Relaxed structures: Co4Rh5Zn

A uniaxial stress strained Co4Rh5Zn along [100]. Positive strain is tensile. The atoms and the rest of the lattice relaxed, so that the only stress is the imposed one.

Co4Rh5Zn (P4/mmm), spin-polarized, relaxed in PBEsol (VASP):
{"group": "P4/mmm", "cell": {"a": 2.634, "c": 17.717}, "sites": [["Co", "2g", 0, 0, 0.0987], ["Co", "2g", 0, 0, 0.2974], ["Rh", "1c", 0.5, 0.5, 0], ["Rh", "2h", 0.5, 0.5, 0.1966], ["Rh", "2h", 0.5, 0.5, 0.3931], ["Zn", "1b", 0, 0, 0.5]]}

Co4Rh5Zn (P4/mmm), -1% uniaxial strain along [100], spin-polarized, relaxed in PBEsol (VASP):
{"group": "Pmmm", "cell": {"a": 2.607, "b": 2.632, "c": 17.819}, "sites": [["Co", "2q", 0, 0, 0.0986], ["Co", "2q", 0, 0, 0.2972], ["Rh", "1f", 0.5, 0.5, 0], ["Rh", "2t", 0.5, 0.5, 0.1965], ["Rh", "2t", 0.5, 0.5, 0.3929], ["Zn", "1c", 0, 0, 0.5]]}

Co4Rh5Zn (P4/mmm), +1% uniaxial strain along [100], spin-polarized, relaxed in PBEsol (VASP):
{"group": "Pmmm", "cell": {"a": 2.635, "b": 2.66, "c": 17.617}, "sites": [["Co", "2q", 0, 0, 0.0987], ["Co", "2q", 0, 0, 0.2976], ["Rh", "1f", 0.5, 0.5, 0], ["Rh", "2t", 0.5, 0.5, 0.1967], ["Rh", "2t", 0.5, 0.5, 0.3933], ["Zn", "1c", 0, 0, 0.5]]}

Co4Rh5Zn (P4/mmm), +2% uniaxial strain along [100], spin-polarized, relaxed in PBEsol (VASP):
{"group": "Pmmm", "cell": {"a": 2.637, "b": 2.686, "c": 17.511}, "sites": [["Co", "2q", 0, 0, 0.0988], ["Co", "2q", 0, 0, 0.2978], ["Rh", "1f", 0.5, 0.5, 0], ["Rh", "2t", 0.5, 0.5, 0.1968], ["Rh", "2t", 0.5, 0.5, 0.3935], ["Zn", "1c", 0, 0, 0.5]]}

Co4Rh5Zn (P4/mmm), +2% uniaxial strain along [100], other dimensions held, spin-polarized, relaxed in PBEsol (VASP):
{"group": "Pmmm", "cell": {"a": 2.634, "b": 2.686, "c": 17.717}, "sites": [["Co", "2q", 0, 0, 0.0988], ["Co", "2q", 0, 0, 0.2977], ["Rh", "1f", 0.5, 0.5, 0], ["Rh", "2t", 0.5, 0.5, 0.1967], ["Rh", "2t", 0.5, 0.5, 0.3932], ["Zn", "1c", 0, 0, 0.5]]}
